Relaxed structures: Bi2Si3O9

Hydrostatic pressure was applied to Bi2Si3O9. The atoms and the lattice relaxed at each pressure.

Bi2Si3O9 (P63/m), at 2 GPa, relaxed in r2SCAN (VASP):
{"group": "P6_3/m", "cell": {"a": 6.783, "c": 9.387}, "sites": [["Bi", "4f", "1/3", "2/3", 0.0326], ["O", "6h", 0.0574, 0.8086, 0.25], ["O", "12i", 0.078, 0.6613, 0.6066], ["Si", "6h", 0.0667, 0.7851, 0.75]]}

Bi2Si3O9 (P63/m), at 2 GPa, relaxed in PBEsol (VASP):
{"group": "P6_3/m", "cell": {"a": 6.746, "c": 9.451}, "sites": [["Bi", "4f", "1/3", "2/3", 0.0339], ["O", "6h", 0.057, 0.8049, 0.25], ["O", "12i", 0.074, 0.6562, 0.6064], ["Si", "6h", 0.0657, 0.7824, 0.75]]}

Bi2Si3O9 (P63/m), at 4 GPa, relaxed in r2SCAN (VASP):
{"group": "P6_3/m", "cell": {"a": 6.738, "c": 9.28}, "sites": [["Bi", "4f", "1/3", "2/3", 0.0376], ["O", "6h", 0.059, 0.808, 0.25], ["O", "12i", 0.0786, 0.6609, 0.6051], ["Si", "6h", 0.0685, 0.7854, 0.75]]}

Bi2Si3O9 (P63/m), at 4 GPa, relaxed in PBEsol (VASP):
{"group": "P6_3/m", "cell": {"a": 6.701, "c": 9.334}, "sites": [["Bi", "4f", "1/3", "2/3", 0.0393], ["O", "6h", 0.059, 0.8045, 0.25], ["O", "12i", 0.0752, 0.6564, 0.6047], ["Si", "6h", 0.0681, 0.783, 0.75]]}

Bi2Si3O9 (P63/m), at 6 GPa, relaxed in r2SCAN (VASP):
{"group": "P6_3/m", "cell": {"a": 6.698, "c": 9.192}, "sites": [["Bi", "4f", "1/3", "2/3", 0.0417], ["O", "6h", 0.0604, 0.8075, 0.25], ["O", "12i", 0.0793, 0.6608, 0.6038], ["Si", "6h", 0.0702, 0.7857, 0.75]]}

Bi2Si3O9 (P63/m), at 6 GPa, relaxed in PBEsol (VASP):
{"group": "P6_3/m", "cell": {"a": 6.663, "c": 9.236}, "sites": [["Bi", "4f", "1/3", "2/3", 0.0438], ["O", "6h", 0.0608, 0.8043, 0.25], ["O", "12i", 0.0764, 0.6568, 0.6033], ["Si", "6h", 0.0703, 0.7837, 0.75]]}

Bi2Si3O9 (P63/m), at 8 GPa, relaxed in r2SCAN (VASP):
{"group": "P6_3/m", "cell": {"a": 6.664, "c": 9.119}, "sites": [["Bi", "4f", "1/3", "2/3", 0.045], ["O", "6h", 0.0615, 0.8069, 0.25], ["O", "12i", 0.0797, 0.6607, 0.6027], ["Si", "6h", 0.0715, 0.7859, 0.75]]}

Bi2Si3O9 (P63/m), at 8 GPa, relaxed in PBEsol (VASP):
{"group": "P6_3/m", "cell": {"a": 6.627, "c": 9.158}, "sites": [["Bi", "4f", "1/3", "2/3", 0.0474], ["O", "6h", 0.0623, 0.8039, 0.25], ["O", "12i", 0.0773, 0.6571, 0.6021], ["Si", "6h", 0.0721, 0.7842, 0.75]]}
